Computed properties of YSc2Sn4 (Immm)

This crystal was modelled from YSc2Si4 (Immm) by replacing Si by Sn.

How was it computed?
Our DFT code relaxed the cell in PBEsol, with our DFT code's soft PAW datasets, plane waves to 420 eV, Gaussian smearing of 0.1 eV. A copy was also relaxed with the machine-learned potential PET-OMat-S and r2SCAN (our DFT code).

Computing times, on virtual CPUs of a shared AMD EPYC server
Method | k-points | One run
PBEsol (our DFT code) | 10×10×10 | 84 s on 1 CPU
OFR2 (VASP) | 10×10×10 | not given
r2SCAN (our DFT code) | 10×10×10 | 84 s on 1 CPU
PET-OMat-S | n/a | under 1 s on 1 CPU
One run is the wall time to compute the 7-atom cell from scratch, at fixed geometry with those k-points, plus any analysis of its bands, orbitals and charges, which differs between methods.

A machine-learned potential finds that this structure, once disturbed, distorts and gains at least 76 meV per atom. The density of states is a broadened average over interpolated bands, and can be 20% or more from the value at the Fermi level itself.

What does the calculation predict?
Property | Method and value
Formation energy (eV/atom) | PBEsol gives −0.550, PET-OMat-S gives −0.479, r2SCAN gives −0.535
Volume per atom (Å³) | PBEsol gives 24.85, PET-OMat-S gives 26.00, r2SCAN gives 25.74
Bulk modulus (GPa) | PBEsol gives 65
Density of states at E_F (states/eV per atom) | PBEsol gives 0.52, r2SCAN gives 0.49
Shear modulus (GPa) | PBEsol gives 15
Debye temperature from elasticity (K) | PBEsol gives 181
Highest phonon at Γ (cm⁻¹) | PBEsol gives 234, PET-OMat-S gives 223, r2SCAN gives 230

It has no band gap in PBEsol, and the states at the Fermi level are mainly Sc d and Sn p.

What is known of its stability?
At 0 K, PBEsol finds no imaginary vibration at the zone centre, though r2SCAN finds almost no stiffness against one strain.

Where are the atoms?
The crystal is orthorhombic, Immm (No. 71), with a = 4.143 Å, b = 4.189 Å, c = 20.049 Å. Its sites are Sn 4i (0, 0, 0.4292), 4j (0, 1/2, 0.1742); Sc 4j (1/2, 0, 0.1806); Y 2a (0, 0, 0).